Relaxed structures: Ca2PbSn5

Shear strain was applied to Ca2PbSn5 between [100] and [001]. The strain is the decrease of the right angle between them, in hundredths of a radian. Only the atoms relaxed in the strained cells.

Ca2PbSn5 (Pmmm), +1.5% shear strain between [100] and [001], relaxed in PBEsol (VASP):
{"group": "P2/m", "cell": {"a": 4.72, "b": 4.722, "c": 9.447, "beta": 90.86}, "sites": [["Ca", "2m", 0.001, 0, 0.7453], ["Pb", "1d", 0.5, 0, 0], ["Sn", "1b", 0, 0.5, 0], ["Sn", "1f", 0, 0.5, 0.5], ["Sn", "1g", 0.5, 0, 0.5], ["Sn", "2n", 0.4989, 0.5, 0.2539]]}

Ca2PbSn5 (Pmmm), +3% shear strain between [100] and [001], relaxed in PBEsol (VASP):
{"group": "P2/m", "cell": {"a": 4.721, "b": 4.722, "c": 9.448, "beta": 91.72}, "sites": [["Ca", "2m", 0.002, 0, 0.7452], ["Pb", "1d", 0.5, 0, 0], ["Sn", "1b", 0, 0.5, 0], ["Sn", "1f", 0, 0.5, 0.5], ["Sn", "1g", 0.5, 0, 0.5], ["Sn", "2n", 0.4978, 0.5, 0.2539]]}

Ca2PbSn5 (Pmmm), +4.5% shear strain between [100] and [001], relaxed in PBEsol (VASP):
{"group": "P2/m", "cell": {"a": 4.721, "b": 4.722, "c": 9.449, "beta": 92.58}, "sites": [["Ca", "2m", 0.003, 0, 0.7451], ["Pb", "1d", 0.5, 0, 0], ["Sn", "1b", 0, 0.5, 0], ["Sn", "1f", 0, 0.5, 0.5], ["Sn", "1g", 0.5, 0, 0.5], ["Sn", "2n", 0.4966, 0.5, 0.254]]}
